Computed properties of Ni6Si2Ge (P-6)

Ni6Si2Ge was modelled from Pd2Ge (P-62m) by replacing 66.7% of the Ge by Si in an ordered pattern, then replacing Pd by Ni.

PBEsol: plane-wave DFT (our DFT code), gave the structure
PET-OMat-S: machine-learned potential, relaxed for itself

Computing times, on virtual CPUs of a shared Intel Xeon (Granite Rapids) server
Method | k-points | One run
PBEsol (our DFT code) | 6×6×9 | 1.7 min on 1 CPU
MS2 (VASP) | 6×6×9 | not given
PET-OMat-S | n/a | under 1 s on 1 CPU
One run is the wall time to compute the 9-atom cell from scratch, at fixed geometry with those k-points, plus any analysis of its bands, orbitals and charges, which differs between methods.

The density of states is a broadened average over interpolated bands, and can be 20% or more from the value at the Fermi level itself. The properties listed below are for a state with no moment on Ni.

The crystal is hexagonal (P-6). Its primitive cell in JSON:
{"lattice_angstrom": [[6.3484, 0.0, 0.0], [-3.1742, 5.4979, 0.0], [0.0, 0.0, 2.8408]], "species": ["Si", "Si", "Ge", "Ni", "Ni", "Ni", "Ni", "Ni", "Ni"], "fractional": [[0.6667, 0.3333, 0.0], [0.0, 0.0, 0.5], [0.3333, 0.6667, 0.0], [0.6288, 0.011, 0.5], [0.3822, 0.3712, 0.5], [0.989, 0.6178, 0.5], [0.9976, 0.2789, 0.0], [0.7211, 0.7188, 0.0], [0.2812, 0.0024, 0.0]]}

Method | Formation energy (eV/atom) | Volume per atom (Å³) | Bulk modulus (GPa) | Density of states at E_F (states/eV per atom)
PBEsol | −0.535 | 11.02 | n/a | 0.34
PET-OMat-S | −0.467 | 11.36 | 176 | n/a

It has no band gap in PBEsol, and the states at the Fermi level are mainly Ni d.

At 0 K, PET-OMat-S finds no imaginary vibration in a supercell of 18 atoms.